Lu4CoNi2 (P-3)

The starting structure is that of Lu4Co3 (P-3), with the Co on one of its sites replaced by Ni.

VASP relaxed the atoms and the lattice in PBE, with PBE PAW potentials (Co, Ni_pv, Lu_3), a 520 eV cutoff, Gaussian smearing of 0.1 eV and 3×3×7 k-points along the computed cell's own vectors. The spins are collinear and spin–orbit coupling is left out, so no moment has an orbital part. An atom's moment is the part within a sphere round it, so the atoms' moments needn't add up to the cell's. In a test, a search of spin orders like the one below ended with antiparallel spins for three in four known antiferromagnets, and with parallel ones for seven in eight ferromagnets.

Computing times, on virtual CPUs of a shared Intel Xeon server
Method | k-points | Work | Runs | Total CPU time
PBE (VASP) | 3×3×7 | 1 cell of 21 atoms, relaxed | 5 | 13 h
A total includes any relaxation, mostly from another method's geometry, and further runs for band edges, spin states, other properties or references, whose cells and meshes can differ.

A machine-learned potential finds that the relaxed structure, once disturbed, distorts and gains about 14 meV per atom or more. The PBE formation energy is against the pure elements, each relaxed by the same method, and has no fitted corrections. In a test on known compounds, such values lay typically 0.05 eV per atom from measured enthalpies, and over 0.18 in one case of ten. It doesn't show whether the crystal is stable against other compounds.

Property | Method and value
Net spin moment of the 21-atom cell | PBE gives 0.00 μB
Formation energy | PBE gives −0.356 eV/atom
Volume | PBE gives 20.03 Å³ per atom

In PBE the state given has no atom with a moment of 0.1 μB or more, and no gap or one of under 0.1 eV. Its spins started with sizes of 2.5 μB on Co and 1.5 μB on Ni. The crystal was first relaxed from a start with parallel spins, and two other patterns of signs were then tried at that geometry. The first state is the one given. The nearest other had parallel spins, with a net moment of 0.06 μB for this cell, and lay within 1 meV per atom of Co or Ni of it, above or below. So small a difference leaves the true order open. The relaxation kept the symmetry of the atoms and their starting spins. Any distortions of under 0.02 Å were then averaged out.

The crystal is trigonal, P-3 (No. 147), with a = 11.035 Å, c = 3.989 Å. These and the sites are of the conventional cell, and the computed one has 21 atoms.

Element | Site | Position | Spin moment in PBE (μB)
Co | 2d | 1/3, 2/3, 0.2530 | 0.00
Co | 1b | 0, 0, 1/2 | 0.00
Ni | 6g | 0.2819, 0.4307, 0.2516 | 0.00
Lu | 6g | 0.6217, 0.1388, 0.2492 | 0.00
Lu | 6g | 0.2412, 0.0162, 0.2516 | 0.00